Relaxed structures from a DFT study of F on O's site in HfO2 (Pca21)

They can include metastable forms and reference structures, such as a clean host or a free molecule. Learned potentials proposed many of the starting structures, and made any amorphous part.

A periodic cell (FHf64O127, charge -1), relaxed in r2SCAN:
192
Lattice="0 10.0601 10.1175 0 10.0601 -10.1175 -10.4923 10.0601 0" pbc="T T T"
O -3.837 14.894 -8.852
O -6.445 15.297 -8.851
O -1.161 10.283 -8.849
O -1.858 12.964 -8.304
O -7.159 17.97 -8.29
Hf -0.165 8.902 -7.576
Hf -2.763 11.278 -7.583
Hf -5.409 13.928 -7.584
Hf -8.029 16.27 -7.584
O -1.399 10.259 -6.328
O -4.048 14.912 -6.316
O -6.661 15.277 -6.33
O -1.471 15.256 -6.287
O -9.268 19.925 -6.33
O -0.703 7.89 -5.799
O -3.323 12.236 -5.775
O -5.946 12.912 -5.78
O -0.695 12.921 -5.767
O -8.568 17.262 -5.78
O -3.326 17.276 -5.776
O -5.943 17.937 -5.788
O -8.532 22.229 -5.757
Hf -2.446 8.896 -5.066
Hf -5.061 11.229 -5.053
Hf -7.687 13.909 -5.065
Hf -10.325 16.264 -5.068
Hf -2.451 13.894 -5.013
Hf -5.062 16.271 -5.045
Hf -7.689 18.931 -5.035
Hf -10.301 21.32 -5.042
O -1.202 5.216 -3.804
O -3.824 9.87 -3.787
O -1.202 10.25 -3.795
O -6.44 10.261 -3.766
O -9.087 14.879 -3.822
O -3.833 14.903 -3.785
O -6.442 15.257 -3.815
O -1.21 15.275 -3.795
O -9.063 19.922 -3.78
O -3.832 19.944 -3.769
O -6.444 20.297 -3.77
O -9.063 24.963 -3.763
O -1.919 7.882 -3.283
O -9.787 17.262 -3.296
O -7.137 17.918 -3.288
O -4.529 12.238 -3.248
O -7.165 12.917 -3.245
O -1.908 12.911 -3.224
O -4.543 17.263 -3.232
O -1.938 17.966 -3.205
O -9.779 22.297 -3.244
O -7.144 22.954 -3.213
Hf -8.029 16.238 -2.588
Hf -0.173 3.848 -2.54
Hf -2.788 6.215 -2.525
Hf -5.41 8.882 -2.507
Hf -0.165 8.887 -2.54
Hf -8.034 11.241 -2.512
Hf -2.789 11.226 -2.513
Hf -5.412 13.915 -2.522
Hf -0.154 13.934 -2.528
Hf -2.785 16.261 -2.524
Hf -5.444 18.935 -2.474
Hf -8.037 21.273 -2.48
O -1.41 5.191 -1.289
O -1.429 10.246 -1.258
O -9.267 14.881 -1.289
O -4.032 14.896 -1.261
O -6.658 15.267 -1.295
O -1.407 15.289 -1.259
O -9.282 24.979 -1.252
O -4.038 9.878 -1.248
O -6.669 10.249 -1.238
O -9.333 19.934 -1.244
O -4.046 19.935 -1.246
O -6.701 20.266 -1.218
O -8.559 17.253 -0.892
O -0.75 7.854 -0.804
O -0.693 2.847 -0.714
O -3.326 7.207 -0.709
O -5.946 7.895 -0.692
O -8.591 12.228 -0.684
O -3.329 12.24 -0.713
O -5.965 12.905 -0.723
O -0.697 12.927 -0.706
O -3.323 17.265 -0.711
O -5.967 17.924 -0.681
O -0.695 17.961 -0.709
O -8.576 22.317 -0.722
O -3.32 22.297 -0.705
O -5.942 22.972 -0.702
O -8.562 27.334 -0.701
Hf -10.338 11.184 -0.079
Hf -10.289 16.286 -0.078
Hf -2.433 3.858 0.009
Hf -5.067 6.2 -0.008
Hf -7.688 8.891 0.024
Hf -2.42 8.89 0.016
Hf -5.059 11.245 0.02
Hf -7.69 13.934 0.004
Hf -2.433 13.917 0.004
Hf -5.076 16.248 0.014
Hf -2.451 18.937 0.013
Hf -10.309 21.296 0.045
Hf -5.085 21.276 0.03
Hf -7.694 23.982 0.004
Hf -10.311 26.336 0.007
Hf -7.782 18.826 0.135
O -1.246 5.326 1.229
O -6.441 15.219 1.22
O -3.798 9.872 1.279
O -9.05 9.987 1.265
O -6.413 10.242 1.293
O -1.165 10.203 1.281
O -9.143 14.917 1.262
O -3.811 14.903 1.271
O -1.195 15.288 1.27
O -3.784 19.955 1.276
O -8.994 20.077 1.26
O -6.401 20.287 1.308
O -9.064 24.988 1.264
O -9.537 17.59 1.368
O -4.525 7.204 1.805
O -1.884 7.873 1.842
O -4.54 12.239 1.817
F -9.798 12.306 1.846
O -7.209 12.9 1.815
O -1.907 12.911 1.811
O -4.519 17.261 1.807
O -1.905 17.96 1.81
O -9.769 22.339 1.834
O -4.516 22.308 1.822
O -7.144 22.991 1.806
O -9.763 27.362 1.8
O -7.122 17.928 1.903
Hf -2.814 6.205 2.531
Hf -5.385 8.876 2.544
Hf -2.768 11.229 2.544
Hf -5.426 13.938 2.533
Hf -0.166 13.925 2.541
Hf -2.789 16.268 2.533
Hf -0.199 4.106 2.599
Hf -0.15 8.746 2.617
Hf -7.943 11.198 2.6
Hf -8.23 16.294 2.629
Hf -5.393 18.932 2.561
Hf -8.008 21.314 2.552
O -4.029 9.879 3.807
O -6.628 10.226 3.814
O -1.403 10.264 3.809
O -4.026 14.895 3.791
O -6.63 15.292 3.786
O -1.415 15.281 3.795
O -9.258 19.915 3.795
O -4.01 19.947 3.801
O -6.633 20.325 3.822
O -9.278 24.972 3.781
O -9.16 14.706 3.894
O -5.944 12.889 4.323
O -3.323 17.265 4.333
O -3.315 12.228 4.354
O -0.695 12.924 4.356
O -8.523 17.27 4.427
O -5.908 17.982 4.397
O -8.576 22.291 4.363
O -0.713 7.952 4.463
Hf -10.287 16.253 4.979
Hf -2.456 8.906 5.089
Hf -5.055 11.233 5.092
Hf -7.657 13.905 5.083
Hf -2.448 13.919 5.066
Hf -5.077 16.259 5.056
Hf -7.666 18.969 5.093
Hf -10.316 21.277 5.056
O -1.208 10.262 6.338
O -3.822 14.911 6.324
O -6.443 15.273 6.331
O -9.065 19.945 6.327
O -4.526 12.246 6.876
O -1.918 12.918 6.876
O -9.768 17.276 6.883
O -4.54 17.259 6.891
O -7.149 17.962 6.905
O -9.789 22.278 6.893
Hf -0.173 8.858 7.57
Hf -2.8 11.243 7.607
Hf -5.418 13.916 7.609
Hf -8.052 16.276 7.591
O -9.29 19.916 8.843
O -1.409 10.258 8.864
O -4.032 14.905 8.855
O -6.656 15.279 8.856

A periodic cell (FHf64O127, atomic moments summing to 0.7 μB), relaxed in r2SCAN:
192
Lattice="0 10.0601 10.1175 0 10.0601 -10.1175 -10.4923 10.0601 0" pbc="T T T"
O -1.201 10.298 -8.87
O -3.842 14.903 -8.853
O -9.101 20.029 -8.861
O -6.458 15.286 -8.849
O -1.888 12.936 -8.299
O -7.174 17.961 -8.287
Hf -0.158 8.943 -7.569
Hf -2.795 11.246 -7.581
Hf -5.423 13.924 -7.58
Hf -8.05 16.273 -7.564
O -1.422 10.227 -6.329
O -4.038 14.907 -6.321
O -6.658 15.267 -6.324
O -9.186 19.756 -6.251
O -0.706 7.879 -5.774
O -3.327 12.232 -5.772
O -5.954 12.914 -5.776
O -0.717 12.944 -5.794
O -3.334 17.269 -5.778
O -5.946 17.932 -5.779
O -8.559 22.295 -5.767
O -8.543 17.194 -5.724
Hf -5.075 11.235 -5.051
Hf -7.7 13.921 -5.053
Hf -10.294 21.275 -5.119
Hf -2.448 8.883 -5.045
Hf -2.449 13.908 -5.036
Hf -10.32 16.27 -5.044
Hf -5.075 16.258 -5.045
Hf -7.682 18.917 -5.025
O -1.211 5.217 -3.788
O -3.838 9.871 -3.792
O -6.455 10.25 -3.788
O -1.218 10.251 -3.806
O -9.083 14.889 -3.782
O -3.833 14.904 -3.786
O -6.457 15.274 -3.789
O -1.202 15.278 -3.793
O -9.079 19.936 -3.769
O -3.831 19.935 -3.79
O -6.451 20.302 -3.782
O -9.067 24.979 -3.779
O -1.919 17.941 -3.254
O -9.771 22.319 -3.264
O -1.916 7.887 -3.241
O -4.543 12.237 -3.247
O -7.168 12.915 -3.246
O -1.923 12.924 -3.238
O -9.79 17.263 -3.231
O -4.54 17.266 -3.242
O -7.16 17.936 -3.207
O -7.153 22.978 -3.243
Hf -0.176 3.858 -2.525
Hf -2.795 6.208 -2.521
Hf -5.423 8.886 -2.518
Hf -0.171 8.908 -2.535
Hf -8.038 11.235 -2.532
Hf -2.796 11.232 -2.528
Hf -5.425 13.914 -2.516
Hf -0.166 13.91 -2.518
Hf -8.051 16.255 -2.515
Hf -2.799 16.261 -2.518
Hf -5.42 18.945 -2.508
Hf -8.055 21.301 -2.523
O -1.417 5.214 -1.258
O -4.044 9.874 -1.261
O -6.676 10.247 -1.257
O -1.418 10.253 -1.268
O -9.294 14.903 -1.254
O -4.049 14.907 -1.26
O -6.67 15.273 -1.255
O -1.423 15.284 -1.258
O -9.29 19.938 -1.251
O -4.037 19.94 -1.259
O -6.665 20.313 -1.255
O -9.289 24.975 -1.252
O -0.719 2.85 -0.723
O -3.332 7.206 -0.711
O -5.962 7.888 -0.713
O -0.709 7.895 -0.713
O -8.603 12.227 -0.724
O -3.337 12.239 -0.715
O -5.97 12.912 -0.711
O -0.709 12.92 -0.713
O -8.576 17.262 -0.702
O -3.335 17.268 -0.712
O -5.95 17.952 -0.698
O -0.709 17.958 -0.726
O -8.58 22.303 -0.715
O -3.33 22.299 -0.718
O -5.953 22.982 -0.708
O -8.572 27.335 -0.708
Hf -10.358 11.179 -0.107
Hf -2.456 3.859 0.004
Hf -5.081 6.203 0.001
Hf -7.697 8.898 0.031
Hf -2.45 8.893 0.004
Hf -5.08 11.232 0.012
Hf -7.713 13.902 0.016
Hf -2.455 13.921 0.007
Hf -10.32 16.281 0
Hf -5.082 16.26 0.015
Hf -2.455 18.938 0.016
Hf -7.696 18.952 0.01
Hf -10.32 21.301 0.011
Hf -5.077 21.298 0.01
Hf -7.703 23.983 0.016
Hf -10.318 26.342 0.02
O -1.242 5.266 1.27
O -3.825 9.882 1.268
O -6.44 10.226 1.27
O -1.204 10.255 1.264
O -9.113 14.901 1.282
O -3.836 14.91 1.267
O -6.471 15.269 1.272
O -1.208 15.289 1.272
O -9.074 19.938 1.271
O -3.824 19.943 1.269
O -6.449 20.31 1.273
O -9.082 24.975 1.276
F -9.802 12.385 1.66
O -4.549 7.209 1.804
O -1.927 7.908 1.826
O -4.555 12.237 1.817
O -7.218 12.902 1.821
O -1.923 12.922 1.812
O -9.795 17.266 1.821
O -4.541 17.27 1.814
O -7.167 17.948 1.821
O -1.911 17.966 1.809
O -9.786 22.3 1.818
O -4.528 22.304 1.812
O -7.163 22.979 1.814
O -9.772 27.362 1.811
Hf -2.829 6.231 2.529
Hf -5.413 8.89 2.54
Hf -0.174 8.896 2.537
Hf -2.797 11.242 2.536
Hf -5.439 13.909 2.545
Hf -0.178 13.922 2.538
Hf -8.048 16.27 2.54
Hf -2.793 16.275 2.536
Hf -5.417 18.95 2.54
Hf -8.044 21.299 2.541
Hf -0.25 3.988 2.584
Hf -8.033 11.197 2.632
O -1.419 5.248 3.792
O -4.032 9.873 3.798
O -6.627 10.243 3.813
O -1.417 10.254 3.791
O -9.299 14.918 3.814
O -4.051 14.904 3.792
O -6.673 15.279 3.802
O -1.425 15.276 3.796
O -9.288 19.94 3.794
O -4.04 19.942 3.793
O -6.664 20.309 3.799
O -9.295 24.951 3.799
O -3.333 12.235 4.345
O -5.957 12.915 4.344
O -0.711 12.918 4.344
O -8.575 17.273 4.344
O -3.333 17.263 4.342
O -5.95 17.95 4.344
O -0.702 7.9 4.355
O -8.576 22.294 4.351
Hf -2.455 8.894 5.058
Hf -5.073 11.232 5.071
Hf -7.697 13.927 5.086
Hf -2.455 13.921 5.063
Hf -10.313 16.288 5.091
Hf -5.074 16.265 5.065
Hf -7.694 18.951 5.065
Hf -10.324 21.298 5.063
O -1.214 10.248 6.318
O -3.83 14.907 6.325
O -6.448 15.279 6.332
O -9.079 19.934 6.317
O -4.539 12.237 6.874
O -1.92 12.918 6.868
O -9.78 17.268 6.877
O -4.541 17.265 6.878
O -7.164 17.948 6.869
O -9.798 22.282 6.884
Hf -0.185 8.875 7.568
Hf -2.808 11.243 7.586
Hf -5.419 13.916 7.6
Hf -8.035 16.271 7.612
O -1.411 10.249 8.838
O -9.291 19.911 8.83
O -4.039 14.905 8.855
O -6.661 15.277 8.858

A periodic cell (FHf64O127, charge -1), relaxed in r2SCAN:
192
Lattice="0 10.0601 10.1175 0 10.0601 -10.1175 -10.4923 10.0601 0" pbc="T T T"
O -1.178 10.248 -8.907
O -3.817 14.894 -8.849
O -6.448 15.289 -8.845
O -1.873 12.897 -8.267
O -7.172 17.959 -8.308
Hf -0.185 8.913 -7.571
Hf -2.804 11.229 -7.584
Hf -5.427 13.917 -7.59
Hf -8.051 16.28 -7.575
O -1.451 10.201 -6.396
O -4.067 14.908 -6.32
O -6.68 15.285 -6.326
O -9.229 19.981 -6.338
O -0.707 7.887 -5.792
O -3.35 12.226 -5.784
O -5.965 12.918 -5.783
O -8.59 17.284 -5.769
O -3.34 17.262 -5.784
O -5.968 17.958 -5.79
O -0.755 12.927 -5.667
Hf -2.451 8.91 -5.071
Hf -5.088 11.23 -5.063
Hf -7.708 13.924 -5.063
Hf -5.099 16.276 -5.061
Hf -2.493 13.897 -5.021
Hf -10.328 16.275 -5.041
Hf -7.714 18.997 -5.041
Hf -10.118 21.37 -4.974
O -1.224 5.21 -3.793
O -3.85 9.862 -3.804
O -6.459 10.243 -3.796
O -1.235 10.274 -3.829
O -9.09 14.883 -3.793
O -3.868 14.912 -3.789
O -6.471 15.276 -3.806
O -1.251 15.301 -3.78
O -9.178 19.775 -3.756
O -3.828 19.937 -3.801
O -6.424 20.255 -3.803
O -9.119 24.92 -3.79
O -1.932 7.882 -3.265
O -4.55 12.233 -3.265
O -7.173 12.912 -3.268
O -4.546 17.265 -3.255
O -1.922 17.936 -3.272
O -1.98 12.961 -3.187
O -9.828 17.211 -3.215
O -7.175 17.932 -3.244
O -9.888 22.276 -3.106
O -7.155 23.045 -3.09
Hf -8.074 21.294 -2.637
Hf -0.182 3.856 -2.532
Hf -2.799 6.203 -2.524
Hf -5.419 8.876 -2.529
Hf -0.201 8.893 -2.538
Hf -8.035 11.232 -2.55
Hf -2.792 11.224 -2.545
Hf -5.429 13.917 -2.542
Hf -0.215 13.942 -2.491
Hf -8.064 16.272 -2.523
Hf -2.815 16.259 -2.529
Hf -5.428 18.936 -2.509
O -4.046 9.879 -1.273
O -6.676 10.24 -1.275
O -1.42 10.245 -1.277
O -9.298 14.887 -1.251
O -4.052 14.902 -1.265
O -6.669 15.275 -1.278
O -9.29 19.929 -1.264
O -4.031 19.932 -1.273
O -6.652 20.313 -1.287
O -9.292 24.973 -1.259
O -1.419 5.202 -1.25
O -1.433 15.294 -1.249
O -0.724 2.821 -0.759
O -8.599 12.216 -0.755
O -5.962 12.905 -0.763
O -3.335 7.212 -0.725
O -5.947 7.889 -0.711
O -0.716 7.868 -0.703
O -3.331 12.231 -0.708
O -0.72 12.944 -0.669
O -8.576 17.255 -0.713
O -3.343 17.267 -0.725
O -5.961 17.944 -0.711
O -0.71 17.95 -0.74
O -8.577 22.304 -0.696
O -3.321 22.29 -0.719
O -5.922 23.009 -0.664
O -8.566 27.314 -0.721
Hf -10.361 11.153 -0.156
Hf -2.419 3.838 0.038
Hf -5.071 6.195 0.002
Hf -7.688 8.867 -0.01
Hf -2.443 8.887 0
Hf -5.073 11.245 -0.01
Hf -7.708 13.912 -0.027
Hf -2.465 13.918 0.015
Hf -10.318 16.254 0.034
Hf -5.089 16.256 0.005
Hf -2.46 18.934 -0.002
Hf -7.712 18.964 -0.017
Hf -10.298 21.307 -0.017
Hf -5.085 21.297 -0.006
Hf -7.698 23.966 0.001
Hf -10.317 26.338 0.008
O -9.066 9.967 1.228
O -6.418 10.211 1.24
O -1.182 5.198 1.304
O -3.82 9.873 1.261
O -1.204 10.253 1.252
O -9.058 14.858 1.304
O -3.844 14.908 1.271
O -6.46 15.259 1.251
O -1.208 15.29 1.272
O -9.078 19.942 1.26
O -3.829 19.931 1.254
O -6.458 20.312 1.257
O -9.077 24.979 1.27
F -9.869 12.281 1.567
O -7.151 12.85 1.697
O -4.536 7.192 1.805
O -1.925 7.885 1.815
O -4.553 12.233 1.812
O -1.936 12.932 1.83
O -9.787 17.274 1.801
O -4.547 17.268 1.801
O -7.174 17.945 1.81
O -1.915 17.948 1.796
O -9.798 22.3 1.82
O -4.544 22.297 1.808
O -7.178 22.988 1.825
O -9.78 27.365 1.795
Hf -2.789 6.188 2.535
Hf -5.402 8.864 2.521
Hf -0.171 8.894 2.514
Hf -7.961 11.191 2.507
Hf -2.803 11.241 2.523
Hf -5.465 13.92 2.535
Hf -0.182 13.924 2.531
Hf -2.809 16.275 2.54
Hf -5.439 18.941 2.526
Hf -8.055 21.3 2.529
Hf -8.051 16.257 2.573
Hf -0.138 3.852 2.71
O -1.455 5.183 3.811
O -4.04 9.864 3.789
O -6.644 10.261 3.754
O -1.429 10.255 3.78
O -8.899 12.578 3.765
O -4.071 14.885 3.795
O -9.375 15.071 3.808
O -6.695 15.222 3.784
O -1.435 15.281 3.796
O -9.303 19.948 3.78
O -4.066 19.933 3.788
O -6.676 20.308 3.788
O -9.302 24.979 3.795
O -0.723 7.899 4.328
O -3.357 12.235 4.342
O -6.045 12.843 4.321
O -0.719 12.921 4.338
O -3.344 17.262 4.334
O -5.965 17.931 4.328
O -8.588 22.299 4.342
O -8.589 17.309 4.358
Hf -2.465 8.892 5.042
Hf -10.334 21.298 5.05
Hf -5.074 11.212 5.06
Hf -2.462 13.921 5.056
Hf -5.112 16.24 5.061
Hf -10.351 16.3 5.098
Hf -7.7 18.951 5.062
Hf -7.763 13.693 5.164
O -1.22 10.242 6.301
O -3.838 14.9 6.321
O -6.473 15.262 6.319
O -9.09 19.931 6.301
O -4.559 12.231 6.863
O -1.929 12.913 6.851
O -9.78 17.248 6.885
O -4.557 17.246 6.875
O -7.17 17.94 6.874
O -9.805 22.276 6.874
Hf -0.189 8.861 7.55
Hf -2.814 11.246 7.58
Hf -5.411 13.936 7.615
Hf -8.034 16.226 7.571
O -1.416 10.23 8.808
O -9.283 19.885 8.803
O -4.025 14.909 8.864
O -6.652 15.296 8.859

A periodic cell (FHf32O63, charge -1), relaxed in r2SCAN:
96
Lattice="10.4923 0 0 5.2462 -10.0601 0 5.2462 0 -10.1175" pbc="T T T"
Hf 15.901 -8.891 -10.114
Hf 13.249 -6.233 -10.097
Hf 18.54 -6.2 -10.101
Hf 10.656 -3.857 -10.083
Hf 15.907 -3.839 -10.092
Hf 8.054 -1.156 -10.109
O 14.55 -9.905 -8.885
O 19.776 -9.811 -8.918
O 11.921 -0.18 -8.863
O 6.63 -0.079 -8.894
F 11.29 -7.595 -8.769
O 11.934 -5.155 -8.843
O 17.153 -5.216 -8.843
O 9.278 -4.85 -8.838
O 14.541 -4.85 -8.844
O 16.443 -7.888 -8.301
O 8.608 -7.212 -8.285
O 13.761 -7.213 -8.271
O 5.969 -2.811 -8.314
O 11.202 -2.833 -8.303
O 8.567 -2.164 -8.305
O 13.839 -2.148 -8.331
Hf 18.195 -8.892 -7.592
Hf 15.548 -6.213 -7.58
Hf 7.68 -3.844 -7.582
Hf 12.966 -3.832 -7.593
Hf 10.317 -1.156 -7.592
Hf 5.102 -1.055 -7.59
Hf 12.84 -8.882 -7.461
Hf 10.274 -6.231 -7.457
O 9.044 -9.919 -6.342
O 14.336 -9.868 -6.342
O 6.445 -5.234 -6.327
O 11.717 -5.236 -6.307
O 9.092 -4.841 -6.331
O 14.328 -4.832 -6.322
O 6.576 -0.415 -6.264
O 11.7 -0.189 -6.344
O 7.177 -7.898 -5.773
O 15.05 -7.189 -5.77
O 12.408 -2.869 -5.781
O 4.544 -2.181 -5.785
O 9.8 -2.179 -5.773
O 12.494 -7.9 -5.663
O 9.763 -7.121 -5.654
O 7.206 -2.944 -5.727
Hf 10.699 -8.892 -5.207
Hf 15.904 -8.894 -5.077
Hf 10.671 -3.867 -5.05
Hf 5.419 -3.842 -5.058
Hf 13.291 -1.192 -5.061
Hf 8.017 -6.192 -5.027
Hf 13.305 -6.177 -5.028
Hf 8.056 -1.198 -5.044
O 9.273 -9.866 -3.839
O 14.52 -9.877 -3.821
O 6.644 -5.22 -3.772
O 11.908 -5.21 -3.777
O 9.273 -4.823 -3.782
O 14.532 -4.833 -3.784
O 6.648 -0.182 -3.794
O 11.887 -0.203 -3.83
O 5.939 -7.901 -3.27
O 11.203 -2.862 -3.256
O 11.19 -7.866 -3.239
O 8.55 -7.178 -3.221
O 13.825 -7.186 -3.232
O 5.947 -2.849 -3.242
O 3.325 -2.173 -3.247
O 8.571 -2.184 -3.219
Hf 7.716 -8.898 -2.586
Hf 12.897 -8.861 -2.556
Hf 10.309 -1.19 -2.569
Hf 5.072 -1.147 -2.553
Hf 5.074 -6.21 -2.526
Hf 10.307 -6.209 -2.516
Hf 7.683 -3.863 -2.505
Hf 12.944 -3.852 -2.506
O 9.074 -9.869 -1.291
O 14.325 -9.878 -1.317
O 11.686 -5.209 -1.25
O 3.821 -4.85 -1.254
O 1.22 -0.228 -1.321
O 6.449 -0.185 -1.269
O 6.429 -5.219 -1.242
O 9.047 -4.85 -1.243
O 7.161 -7.898 -0.822
O 4.511 -7.226 -0.764
O 12.408 -7.886 -0.709
O 9.778 -7.199 -0.691
O 1.923 -2.855 -0.708
O 7.157 -2.852 -0.711
O 4.535 -2.171 -0.723
O 9.793 -2.164 -0.731
Hf 5.395 -8.948 -0.163
Hf 8.041 -1.172 -0.01

A periodic cell (FHf64O127, charge -1), relaxed in r2SCAN:
192
Lattice="0 10.0601 10.1175 0 10.0601 -10.1175 -10.4923 10.0601 0" pbc="T T T"
O -1.21 10.301 -8.915
O -3.827 14.893 -8.853
O -6.448 15.285 -8.854
O -1.874 12.897 -8.285
O -7.17 17.959 -8.304
Hf -0.151 8.99 -7.587
Hf -2.796 11.223 -7.591
Hf -5.417 13.921 -7.589
Hf -8.05 16.281 -7.573
O -1.442 10.208 -6.338
O -4.04 14.906 -6.323
O -6.654 15.27 -6.332
O -9.172 19.742 -6.27
O -0.702 7.881 -5.782
O -3.314 12.229 -5.774
O -5.948 12.913 -5.791
O -3.323 17.255 -5.783
O -5.943 17.941 -5.79
O -8.533 17.192 -5.729
O -0.72 13.007 -5.609
O -8.465 22.26 -5.617
Hf -10.283 21.303 -5.173
Hf -5.069 11.237 -5.063
Hf -7.696 13.924 -5.065
Hf -10.315 16.278 -5.056
Hf -5.077 16.265 -5.054
Hf -2.444 8.88 -5.047
Hf -2.478 13.925 -5.013
Hf -7.678 18.929 -5.042
O -1.207 5.217 -3.801
O -3.84 9.872 -3.802
O -6.449 10.238 -3.816
O -1.221 10.259 -3.821
O -9.076 14.887 -3.787
O -3.851 14.916 -3.778
O -6.458 15.277 -3.792
O -1.218 15.301 -3.784
O -9.081 19.933 -3.787
O -3.83 19.941 -3.804
O -6.452 20.308 -3.799
O -9.069 24.977 -3.779
O -4.547 12.237 -3.253
O -7.154 12.907 -3.281
O -4.54 17.276 -3.254
O -1.928 17.946 -3.259
O -1.911 7.887 -3.245
O -1.956 12.954 -3.185
O -9.79 17.264 -3.244
O -7.16 17.938 -3.217
O -9.783 22.312 -3.222
O -7.145 23.002 -3.199
Hf -0.166 8.914 -2.55
Hf -8.03 11.226 -2.579
Hf -0.173 3.853 -2.547
Hf -2.788 6.204 -2.526
Hf -5.418 8.884 -2.533
Hf -2.789 11.231 -2.537
Hf -5.436 13.912 -2.513
Hf -0.175 13.911 -2.523
Hf -8.055 16.26 -2.514
Hf -2.802 16.265 -2.517
Hf -5.424 18.95 -2.521
Hf -8.066 21.309 -2.542
O -1.418 5.209 -1.267
O -4.037 9.868 -1.274
O -6.667 10.243 -1.29
O -1.41 10.254 -1.277
O -9.311 14.893 -1.254
O -4.056 14.906 -1.261
O -6.692 15.255 -1.254
O -1.427 15.289 -1.254
O -9.285 19.939 -1.267
O -4.037 19.938 -1.273
O -6.663 20.314 -1.27
O -9.291 24.977 -1.255
O -0.746 2.817 -0.798
O -8.577 12.221 -0.837
O -3.329 7.206 -0.723
O -5.959 7.885 -0.726
O -0.7 7.889 -0.717
O -3.329 12.232 -0.716
O -5.968 12.908 -0.704
O -0.699 12.928 -0.702
O -8.578 17.265 -0.716
O -3.334 17.265 -0.717
O -5.947 17.945 -0.712
O -0.706 17.953 -0.743
O -8.567 22.298 -0.706
O -3.328 22.294 -0.721
O -5.939 22.991 -0.698
O -8.567 27.336 -0.713
Hf -10.349 11.17 -0.165
Hf -2.427 3.858 0.009
Hf -5.071 6.21 0.004
Hf -7.689 8.912 0.019
Hf -2.435 8.885 -0.007
Hf -5.077 11.225 -0.001
Hf -7.742 13.879 0.022
Hf -2.452 13.917 -0.001
Hf -10.324 16.258 0.03
Hf -5.085 16.253 0.013
Hf -7.697 18.948 -0.008
Hf -2.451 18.94 -0.005
Hf -10.313 21.302 -0.001
Hf -5.072 21.297 -0.001
Hf -7.698 23.984 0.007
Hf -10.312 26.349 0.018
O -9.11 9.999 1.239
O -6.424 10.208 1.228
O -1.21 5.198 1.272
O -3.811 9.878 1.258
O -1.197 10.25 1.253
F -9.691 12.552 1.306
O -3.817 14.912 1.261
O -9.045 14.966 1.267
O -6.439 15.254 1.269
O -1.198 15.29 1.267
O -9.069 19.939 1.255
O -3.83 19.928 1.256
O -6.448 20.311 1.259
O -9.073 24.98 1.27
O -4.536 7.204 1.801
O -1.915 7.885 1.807
O -4.555 12.23 1.81
O -1.921 12.921 1.806
O -9.785 17.279 1.823
O -4.535 17.266 1.808
O -7.158 17.944 1.801
O -1.904 17.973 1.792
O -9.784 22.298 1.81
O -4.526 22.295 1.81
O -7.159 22.981 1.809
O -9.768 27.379 1.805
O -7.228 12.914 1.861
Hf -2.791 6.199 2.523
Hf -5.415 8.899 2.519
Hf -0.172 8.889 2.528
Hf -2.794 11.239 2.523
Hf -5.425 13.907 2.541
Hf -0.172 13.922 2.526
Hf -8.033 16.263 2.533
Hf -2.779 16.283 2.523
Hf -5.417 18.948 2.524
Hf -8.038 21.296 2.525
Hf -0.211 3.792 2.68
Hf -8.13 11.254 2.667
O -1.408 5.214 3.793
O -4.033 9.869 3.786
O -1.419 10.244 3.776
O -6.638 10.258 3.781
O -9.261 14.876 3.814
O -4.033 14.905 3.782
O -6.646 15.291 3.8
O -1.416 15.277 3.784
O -9.285 19.935 3.774
O -4.047 19.938 3.784
O -6.664 20.304 3.782
O -9.292 24.951 3.791
O -0.702 7.887 4.348
O -3.327 12.23 4.33
O -0.71 12.914 4.322
O -8.578 17.259 4.341
O -3.327 17.263 4.331
O -5.948 17.945 4.331
O -8.57 22.292 4.333
O -5.921 12.94 4.359
Hf -2.458 8.887 5.047
Hf -2.453 13.921 5.044
Hf -7.692 18.938 5.047
Hf -10.324 21.293 5.04
Hf -5.078 11.23 5.051
Hf -7.665 13.938 5.107
Hf -10.314 16.256 5.065
Hf -5.063 16.263 5.053
O -1.211 10.244 6.293
O -3.823 14.905 6.318
O -6.436 15.288 6.334
O -9.082 19.92 6.287
O -1.922 12.914 6.833
O -9.798 22.28 6.838
O -4.541 12.235 6.87
O -9.784 17.257 6.861
O -4.533 17.265 6.865
O -7.164 17.945 6.857
Hf -0.184 8.865 7.541
Hf -2.806 11.249 7.573
Hf -5.407 13.919 7.605
Hf -8.037 16.272 7.61
O -1.414 10.231 8.802
O -9.28 19.893 8.8
O -4.03 14.907 8.857
O -6.658 15.281 8.857
